Computed properties of CsKSn2As2 (P3m1)

This crystal was built from CsKPb2As2 (P3m1) by replacing Pb by Sn.

r2SCAN: meta-GGA DFT (VASP), gave the structure
HSE06: hybrid DFT (VASP), at the r2SCAN geometry
PBEsol: plane-wave DFT (VASP), relaxed for itself
PET-OMat-S+D3(BJ): machine-learned potential, relaxed for itself

Computing times, on virtual CPUs of a shared Intel Xeon server
Method | k-points | One run
r2SCAN (VASP) | 6×6×2 | not given
r2SCAN (GPAW) | 6×6×2 | 2.8 min on 2 CPUs
PBEsol (VASP) | 6×6×2 | not given
MVS (VASP) | 6×6×2 | not given
rSCAN (GPAW) | 6×6×2 | 2.4 min on 2 CPUs
HSEsol (VASP) | 5×5×2 | not given
HSE06 (VASP) | 5×5×2 | not given
PET-OMat-S+D3(BJ) | n/a | under 1 s on 1 CPU
One run is the wall time to compute the 6-atom cell from scratch, at fixed geometry with those k-points, plus any analysis of its bands, orbitals and charges, which differs between methods. Semilocal runs correct the energies, forces and stresses of HSEsol (VASP) and HSE06 (VASP) for a coarse k-mesh, and a single run's time leaves them out.

The HSE06 k-mesh is coarse, which can put its gap about 0.1 eV off.

The crystal is trigonal, P3m1 (No. 156), with a = 4.190 Å, c = 13.383 Å. Its sites are K 1b (1/3, 2/3, 0.4928); As 1a (0, 0, 0.6610), 1b (1/3, 2/3, 0.1882); Cs 1a (0, 0, 0.9935); Sn 1c (2/3, 1/3, 0.2850), 1c (2/3, 1/3, 0.7582).

At 0 K, PBEsol finds no imaginary vibration at the zone centre.

Property | r2SCAN | HSE06 | PBEsol | PET-OMat-S+D3(BJ)
Band gap (eV) | 0.53 | 0.67 | 0.32 | n/a
Formation energy (eV/atom) | −0.485 | n/a | −0.386 | −0.397
Volume per atom (Å³) | 33.92 | n/a | 32.94 | 33.19
Bulk modulus (GPa) | 28 | n/a | 27 | 27
Harmonic-mean electron mass (m_e) | 0.136 | 0.117 | 0.200 | n/a
Harmonic-mean hole mass (m_e) | 0.33 | 0.31 | 0.27 | n/a
Shear modulus (GPa) | 17 | n/a | 16 | 15
Debye temperature from elasticity (K) | 198 | n/a | 192 | 187
Highest TO phonon at Γ (cm⁻¹) | n/a | n/a | 208 | 216

In r2SCAN the gap is nearly direct; the valence edge is mainly As p; the conduction edge is mainly Sn p and As s. MVS in the program VASP disagrees on the band gap, giving 1.12 eV. LDA in the program GPAW disagrees on the harmonic-mean electron mass, giving 0.308 m_e.